Relaxed structures: Cr2Se3

In Cr2Se3, one Cr atom in 16 (site 2 of 3) was replaced by Ti, Co or Pt. All runs used one cell of 40 atoms, in which the atoms and the lattice relaxed.

Ti substituting for Cr (site 2 of 3) in Cr2Se3 (P-31c), 1 in 16, spin-polarized, relaxed in r2SCAN:
{"group": "P312", "cell": {"a": 6.343, "c": 23.615}, "sites": [["Cr", "1d", "1/3", "2/3", 0.5], ["Cr", "2g", 0, 0, 0.1263], ["Cr", "2g", 0, 0, 0.3753], ["Cr", "2h", "1/3", "2/3", 0.1311], ["Cr", "2h", "1/3", "2/3", 0.3685], ["Cr", "2i", "2/3", "1/3", 0.1198], ["Cr", "2i", "2/3", "1/3", 0.2508], ["Cr", "2i", "2/3", "1/3", 0.3819], ["Se", "6l", 0.0129, 0.3391, 0.9344], ["Se", "6l", 0.0161, 0.342, 0.4345], ["Se", "6l", 0.3416, 0.0161, 0.6842], ["Se", "6l", 0.3417, 0.0131, 0.1849], ["Ti", "1c", "1/3", "2/3", 0]]}

Ti substituting for Cr (site 2 of 3) in Cr2Se3 (P-31c), 1 in 16, spin-polarized, relaxed in PBEsol:
{"group": "P312", "cell": {"a": 6.246, "c": 22.948}, "sites": [["Cr", "1d", "1/3", "2/3", 0.5], ["Cr", "2g", 0, 0, 0.1266], ["Cr", "2g", 0, 0, 0.3752], ["Cr", "2h", "1/3", "2/3", 0.1299], ["Cr", "2h", "1/3", "2/3", 0.3689], ["Cr", "2i", "2/3", "1/3", 0.1206], ["Cr", "2i", "2/3", "1/3", 0.2506], ["Cr", "2i", "2/3", "1/3", 0.3814], ["Se", "6l", 0.0072, 0.3343, 0.935], ["Se", "6l", 0.0114, 0.3382, 0.4357], ["Se", "6l", 0.3379, 0.0115, 0.6855], ["Se", "6l", 0.3379, 0.0074, 0.1864], ["Ti", "1c", "1/3", "2/3", 0]]}

Co substituting for Cr (site 2 of 3) in Cr2Se3 (P-31c), 1 in 16, spin-polarized, relaxed in r2SCAN (doubtful: the run may have ended in a false, metastable or unconverged electronic or spin state):
{"group": "P312", "cell": {"a": 6.322, "c": 23.311}, "sites": [["Co", "1c", "1/3", "2/3", 0], ["Cr", "1d", "1/3", "2/3", 0.5], ["Cr", "2g", 0, 0, 0.1204], ["Cr", "2g", 0, 0, 0.3734], ["Cr", "2h", "1/3", "2/3", 0.126], ["Cr", "2h", "1/3", "2/3", 0.3668], ["Cr", "2i", "2/3", "1/3", 0.1135], ["Cr", "2i", "2/3", "1/3", 0.2465], ["Cr", "2i", "2/3", "1/3", 0.3799], ["Se", "6l", 0.0151, 0.3413, 0.4338], ["Se", "6l", 0.0154, 0.3419, 0.9392], ["Se", "6l", 0.3411, 0.0151, 0.687], ["Se", "6l", 0.3413, 0.0148, 0.181]]}

Co substituting for Cr (site 2 of 3) in Cr2Se3 (P-31c), 1 in 16, spin-polarized, relaxed in PBEsol:
{"group": "P312", "cell": {"a": 6.218, "c": 22.595}, "sites": [["Co", "1c", "1/3", "2/3", 0], ["Cr", "1d", "1/3", "2/3", 0.5], ["Cr", "2g", 0, 0, 0.1198], ["Cr", "2g", 0, 0, 0.373], ["Cr", "2h", "1/3", "2/3", 0.1236], ["Cr", "2h", "1/3", "2/3", 0.367], ["Cr", "2i", "2/3", "1/3", 0.1137], ["Cr", "2i", "2/3", "1/3", 0.2456], ["Cr", "2i", "2/3", "1/3", 0.3789], ["Se", "6l", 0.0088, 0.3362, 0.9415], ["Se", "6l", 0.01, 0.3371, 0.4349], ["Se", "6l", 0.3368, 0.0081, 0.1817], ["Se", "6l", 0.337, 0.0099, 0.6889]]}

Pt substituting for Cr (site 2 of 3) in Cr2Se3 (P-31c), 1 in 16, spin-polarized, relaxed in r2SCAN:
{"group": "P312", "cell": {"a": 6.346, "c": 23.532}, "sites": [["Cr", "1d", "1/3", "2/3", 0.5], ["Cr", "2g", 0, 0, 0.1254], ["Cr", "2g", 0, 0, 0.3749], ["Cr", "2h", "1/3", "2/3", 0.1302], ["Cr", "2h", "1/3", "2/3", 0.3683], ["Cr", "2i", "2/3", "1/3", 0.1182], ["Cr", "2i", "2/3", "1/3", 0.2501], ["Cr", "2i", "2/3", "1/3", 0.3816], ["Pt", "1c", "1/3", "2/3", 0], ["Se", "6l", 0.0125, 0.3386, 0.9353], ["Se", "6l", 0.0158, 0.3417, 0.4344], ["Se", "6l", 0.3415, 0.0155, 0.6847], ["Se", "6l", 0.3421, 0.0159, 0.184]]}

Pt substituting for Cr (site 2 of 3) in Cr2Se3 (P-31c), 1 in 16, spin-polarized, relaxed in PBEsol:
{"group": "P312", "cell": {"a": 6.225, "c": 22.876}, "sites": [["Cr", "1d", "1/3", "2/3", 0.5], ["Cr", "2g", 0, 0, 0.1256], ["Cr", "2g", 0, 0, 0.3746], ["Cr", "2h", "1/3", "2/3", 0.129], ["Cr", "2h", "1/3", "2/3", 0.3686], ["Cr", "2i", "2/3", "1/3", 0.1196], ["Cr", "2i", "2/3", "1/3", 0.2491], ["Cr", "2i", "2/3", "1/3", 0.3804], ["Pt", "1c", "1/3", "2/3", 0], ["Se", "6l", 0.0012, 0.3285, 0.9352], ["Se", "6l", 0.0102, 0.3374, 0.4356], ["Se", "6l", 0.3367, 0.0085, 0.1862], ["Se", "6l", 0.3371, 0.0102, 0.6864]]}
